Monoclinic Hf2Mo2SSe5Te2 from first principles

This crystal was derived from Mo4SSe5Te2 (Pm; itself made from Mo2Se3Te by substitution) by replacing 50% of the Mo by Hf in an ordered pattern.

The geometry is from r2SCAN+rVV10 (our DFT code, 500 eV cutoff) under symmetry constraints. Single-point runs followed with LDA (GPAW). Values from rVV10 (our DFT code) follow a separate relaxation.

Computing times, on virtual CPUs of a shared AMD EPYC server
Method | k-points | One run
r2SCAN+rVV10 (our DFT code) | 6×10×3 | 3.7 min on 2 CPUs
r2SCAN+rVV10 (VASP) | 6×10×3 | not given
rVV10 (our DFT code) | 6×10×3 | 2.8 min on 2 CPUs
LDA (GPAW) | 6×10×3 | not given
MS-B86bl (VASP) | 6×10×3 | not given
r2SCAN+SOC (our DFT code) | 6×10×3 | 2.9 min on 6 CPUs
HSE06 (our DFT code) | 3×5×2 | 2.4 min on 2 CPUs
HISS (our DFT code) | 3×5×2 | 2.7 min on 2 CPUs
One run is the wall time to compute the 12-atom cell from scratch, at fixed geometry with those k-points, plus any analysis of its bands, orbitals and charges, which differs between methods.

The formation energy's elemental references include the S8 molecule. The density of states is a broadened average over interpolated bands, and can be 20% or more from the value at the Fermi level itself.

The crystal is monoclinic (Pm). Its primitive cell in POSCAR format:
Hf2Mo2SSe5Te2
1.0
6.1393 0 0.0141
0 3.4772 0
0.0323 0 13.1913
S Se Hf Mo Te
1 5 2 2 2
Direct
0.4905 0.5 0.3831
0.1757 0.5 0.8696
0.1792 0.5 0.6156
0.0109 0 0.3837
0.6533 0 0.8655
0.6544 0 0.6197
0.0056 0 0.7424
0.6465 0 0.2737
0.1789 0.5 0.2642
0.501 0.5 0.7425
0.0085 0 0.1266
0.4955 0.5 0.1134

Its r2SCAN+rVV10 energy of mixing from Mo4SSe5Te2 and Hf4SSe5Te2 in the Pm structure is +86 meV/atom.

Property | r2SCAN+rVV10 | rVV10 | LDA
Formation energy (eV/atom) | −0.866 | −0.700 | n/a
Volume per atom (Å³) | 23.47 | 24.14 | n/a
Density of states within 0.4 eV of E_F (states/eV per atom) | 0.53 | 0.62 | 0.60

It has no band gap in r2SCAN+rVV10.